Relaxed structures: SnTiO3

Biaxial strain was applied to SnTiO3 in the (010) plane. Positive strain is tensile. Indices refer to the conventional cell of the ordered crystal (P21/m). The atoms and the rest of the lattice relaxed, so that the only stress is the imposed one.

SnTiO3 (P21/m), relaxed in r2SCAN+rVV10:
{"group": "P2_1/m", "cell": {"a": 6.15, "b": 3.658, "c": 6.703, "beta": 111.41}, "sites": [["O", "2e", 0.0532, 0.75, 0.902], ["O", "2e", 0.1942, 0.25, 0.6732], ["O", "2e", 0.309, 0.75, 0.3865], ["Sn", "2e", 0.4197, 0.75, 0.7225], ["Ti", "2e", 0.0177, 0.75, 0.1935]]}

SnTiO3 (P21/m), relaxed in rVV10:
{"group": "P2_1/m", "cell": {"a": 6.244, "b": 3.742, "c": 6.807, "beta": 110.29}, "sites": [["O", "2e", 0.0399, 0.75, 0.8971], ["O", "2e", 0.1912, 0.25, 0.6768], ["O", "2e", 0.3107, 0.75, 0.3805], ["Sn", "2e", 0.4178, 0.75, 0.718], ["Ti", "2e", 0.0222, 0.75, 0.1932]]}

SnTiO3 (P21/m), -2.4% biaxial strain in the (010) plane, relaxed in r2SCAN+rVV10:
{"group": "P2_1/m", "cell": {"a": 6.003, "b": 3.701, "c": 6.539, "beta": 111.35}, "sites": [["O", "2e", 0.0512, 0.75, 0.8975], ["O", "2e", 0.2, 0.25, 0.6689], ["O", "2e", 0.3162, 0.75, 0.3847], ["Sn", "2e", 0.4304, 0.75, 0.7283], ["Ti", "2e", 0.0143, 0.75, 0.1938]]}

SnTiO3 (P21/m), -2.4% biaxial strain in the (010) plane, relaxed in rVV10:
{"group": "P2_1/m", "cell": {"a": 6.092, "b": 3.789, "c": 6.64, "beta": 110.21}, "sites": [["O", "2e", 0.0367, 0.75, 0.8923], ["O", "2e", 0.1966, 0.25, 0.6735], ["O", "2e", 0.3181, 0.75, 0.3804], ["Sn", "2e", 0.4276, 0.75, 0.7251], ["Ti", "2e", 0.0203, 0.75, 0.1937]]}

SnTiO3 (P21/m), -1.2% biaxial strain in the (010) plane, relaxed in r2SCAN+rVV10:
{"group": "P2_1/m", "cell": {"a": 6.077, "b": 3.679, "c": 6.62, "beta": 111.35}, "sites": [["O", "2e", 0.052, 0.75, 0.8997], ["O", "2e", 0.197, 0.25, 0.6712], ["O", "2e", 0.3129, 0.75, 0.3856], ["Sn", "2e", 0.4251, 0.75, 0.7255], ["Ti", "2e", 0.0163, 0.75, 0.1938]]}

SnTiO3 (P21/m), -1.2% biaxial strain in the (010) plane, relaxed in rVV10:
{"group": "P2_1/m", "cell": {"a": 6.167, "b": 3.766, "c": 6.722, "beta": 110.21}, "sites": [["O", "2e", 0.0379, 0.75, 0.8946], ["O", "2e", 0.194, 0.25, 0.6754], ["O", "2e", 0.3146, 0.75, 0.3805], ["Sn", "2e", 0.4229, 0.75, 0.7216], ["Ti", "2e", 0.0214, 0.75, 0.1936]]}

SnTiO3 (P21/m), +1.2% biaxial strain in the (010) plane, relaxed in r2SCAN+rVV10:
{"group": "P2_1/m", "cell": {"a": 6.225, "b": 3.638, "c": 6.781, "beta": 111.35}, "sites": [["O", "2e", 0.0542, 0.75, 0.9039], ["O", "2e", 0.191, 0.25, 0.6748], ["O", "2e", 0.3049, 0.75, 0.387], ["Sn", "2e", 0.4134, 0.75, 0.7192], ["Ti", "2e", 0.0193, 0.75, 0.1933]]}

SnTiO3 (P21/m), +1.2% biaxial strain in the (010) plane, relaxed in rVV10:
{"group": "P2_1/m", "cell": {"a": 6.317, "b": 3.725, "c": 6.885, "beta": 110.21}, "sites": [["O", "2e", 0.0401, 0.75, 0.8986], ["O", "2e", 0.1894, 0.25, 0.6794], ["O", "2e", 0.3066, 0.75, 0.3806], ["Sn", "2e", 0.4127, 0.75, 0.7145], ["Ti", "2e", 0.0231, 0.75, 0.1927]]}

SnTiO3 (P21/m), +2.4% biaxial strain in the (010) plane, relaxed in r2SCAN+rVV10:
{"group": "P2_1/m", "cell": {"a": 6.299, "b": 3.618, "c": 6.861, "beta": 111.35}, "sites": [["O", "2e", 0.0553, 0.75, 0.9059], ["O", "2e", 0.188, 0.25, 0.6763], ["O", "2e", 0.3004, 0.75, 0.3872], ["Sn", "2e", 0.4075, 0.75, 0.7158], ["Ti", "2e", 0.0203, 0.75, 0.1928]]}

SnTiO3 (P21/m), +2.4% biaxial strain in the (010) plane, relaxed in rVV10:
{"group": "P2_1/m", "cell": {"a": 6.392, "b": 3.7, "c": 6.967, "beta": 110.21}, "sites": [["O", "2e", 0.0434, 0.75, 0.9011], ["O", "2e", 0.1859, 0.25, 0.6793], ["O", "2e", 0.302, 0.75, 0.3799], ["Sn", "2e", 0.4065, 0.75, 0.7102], ["Ti", "2e", 0.0234, 0.75, 0.1923]]}

SnTiO3 (P21/m), +2.4% biaxial strain in the (010) plane, other dimensions held, relaxed in r2SCAN+rVV10:
{"group": "P2_1/m", "cell": {"a": 6.299, "b": 3.658, "c": 6.861, "beta": 111.35}, "sites": [["O", "2e", 0.0509, 0.75, 0.9039], ["O", "2e", 0.1905, 0.25, 0.6803], ["O", "2e", 0.2988, 0.75, 0.3877], ["Sn", "2e", 0.4065, 0.75, 0.7157], ["Ti", "2e", 0.02, 0.75, 0.1914]]}

SnTiO3 (P21/m), +2.4% biaxial strain in the (010) plane, other dimensions held, relaxed in rVV10:
{"group": "P2_1/m", "cell": {"a": 6.392, "b": 3.744, "c": 6.967, "beta": 110.21}, "sites": [["O", "2e", 0.0373, 0.75, 0.899], ["O", "2e", 0.1927, 0.25, 0.6878], ["O", "2e", 0.2991, 0.75, 0.3815], ["Sn", "2e", 0.4085, 0.75, 0.7113], ["Ti", "2e", 0.0222, 0.75, 0.1904]]}
